Relaxed structures: Pd

In pure Pd, a fraction x of the Pd atoms was replaced by Ir. Every composition used one cell of 4 atoms, and the atoms and the lattice relaxed.

IrPd3 (Pm-3m), relaxed in LDA (SIESTA):
{"group": "Pm-3m", "cell": {"a": 3.82}, "sites": [["Ir", "1a", 0, 0, 0], ["Pd", "3c", 0, 0.5, 0.5]]}

IrPd (P4/mmm), relaxed in PBEsol (VASP):
{"group": "P4/mmm", "cell": {"a": 2.716, "c": 3.859}, "sites": [["Ir", "1a", 0, 0, 0], ["Pd", "1d", 0.5, 0.5, 0.5]]}

IrPd (P4/mmm), relaxed in PW91 (Quantum ESPRESSO):
{"group": "P4/mmm", "cell": {"a": 2.751, "c": 3.926}, "sites": [["Ir", "1a", 0, 0, 0], ["Pd", "1d", 0.5, 0.5, 0.5]]}

IrPd (P4/mmm), relaxed in LDA (SIESTA):
{"group": "P4/mmm", "cell": {"a": 2.698, "c": 3.815}, "sites": [["Ir", "1a", 0, 0, 0], ["Pd", "1d", 0.5, 0.5, 0.5]]}

Ir3Pd (Pm-3m), relaxed in LDA (SIESTA):
{"group": "Pm-3m", "cell": {"a": 3.815}, "sites": [["Ir", "3d", 0, 0, 0.5], ["Pd", "1b", 0.5, 0.5, 0.5]]}

Ir (Fm-3m), relaxed in PW91 (Quantum ESPRESSO):
{"group": "Fm-3m", "cell": {"a": 3.875}, "sites": [["Ir", "4a", 0, 0, 0]]}
